Monoclinic Er3Cr3Ge2As from first principles

The starting structure is that of HfPdGe (P21/m), with Hf replaced by Er, Pd replaced by Cr, and the Ge on one of its sites replaced by As.

Method
VASP relaxed the atoms and the lattice in PBE, with PBE PAW potentials (Cr_pv, Ge_d, As, Er_3), a 520 eV cutoff, Gaussian smearing of 0.1 eV and 4×7×2 k-points along the computed cell's own vectors. The spins are collinear and spin–orbit coupling is left out, so no moment has an orbital part. An atom's moment is the part within a sphere round it, so the atoms' moments needn't add up to the cell's. In a test, such moments on V to Ni lay typically 0.2 to 0.4 μB from measured ordered moments. In a test, a search of spin orders like the one below ended with antiparallel spins for three in four known antiferromagnets, and with parallel ones for seven in eight ferromagnets.

Computing times, on virtual CPUs of a shared Intel Xeon server
Method | k-points | Work | Runs | Total CPU time
PBE (VASP) | 4×7×2 | 1 cell of 18 atoms, relaxed | 17 | 30 h
A total includes any relaxation, mostly from another method's geometry, and further runs for band edges, spin states, other properties or references, whose cells and meshes can differ.

The 4f electrons of Er are frozen in the core, as in Er³⁺, so no computed moment includes theirs. By Hund's rules the free ion has 9 μB, from spin and orbit together, and a crystal's field can lower that. The PBE formation energy is against the pure elements, each relaxed by the same method, and has no fitted corrections. In a test on known compounds, such values lay typically 0.05 eV per atom from measured enthalpies, and over 0.18 in one case of ten. It doesn't show whether the crystal is stable against other compounds.

Results
Net spin moment of the 18-atom cell, without the 4f electrons of Er: PBE gives 0.00 μB
Formation energy: PBE gives −0.508 eV/atom
Volume: PBE gives 19.19 Å³ per atom

In PBE the state given has antiparallel spins that cancel, and no gap or one of under 0.1 eV. Its spins started with sizes of 3 μB on Cr. The crystal was first relaxed from a start with parallel spins, and two other patterns of signs were then tried at that geometry. The lower lay 103 meV per atom of Cr below the first state, so it was relaxed in its turn and is the one given. The first had antiparallel spins that don't cancel, with a net moment of 5.09 μB for this cell. An order that wasn't tried may lie lower. The relaxation kept the symmetry of the atoms and their starting spins. Any distortions of under 0.02 Å were then averaged out.

Structure
The crystal is monoclinic (P21/m). Its 18-atom cell in JSON:
{"lattice_angstrom": [[6.9979, 0.0, 0.0724], [0.0, 4.0967, 0.0], [0.109, 0.0, 12.051]], "species": ["Cr", "Cr", "Cr", "Cr", "Cr", "Cr", "Ge", "Ge", "Ge", "Ge", "As", "As", "Er", "Er", "Er", "Er", "Er", "Er"], "fractional": [[0.0089, 0.25, 0.922], [0.9911, 0.75, 0.078], [0.887, 0.25, 0.5327], [0.113, 0.75, 0.4673], [0.3463, 0.25, 0.7995], [0.6537, 0.75, 0.2005], [0.2641, 0.75, 0.2525], [0.7359, 0.25, 0.7475], [0.247, 0.75, 0.918], [0.753, 0.25, 0.082], [0.7576, 0.75, 0.4121], [0.2424, 0.25, 0.5879], [0.658, 0.75, 0.9163], [0.342, 0.25, 0.0837], [0.5358, 0.75, 0.6212], [0.4642, 0.25, 0.3788], [0.0316, 0.75, 0.7163], [0.9684, 0.25, 0.2837]]}

Spin moments in μB, without the 4f electrons of Er, in the same order of atoms:
PBE: 2.96 −2.96 −2.91 2.91 −3.09 3.09 −0.02 0.02 0.03 −0.03 −0.02 0.02 −0.03 0.03 0.00 0.00 0.02 −0.02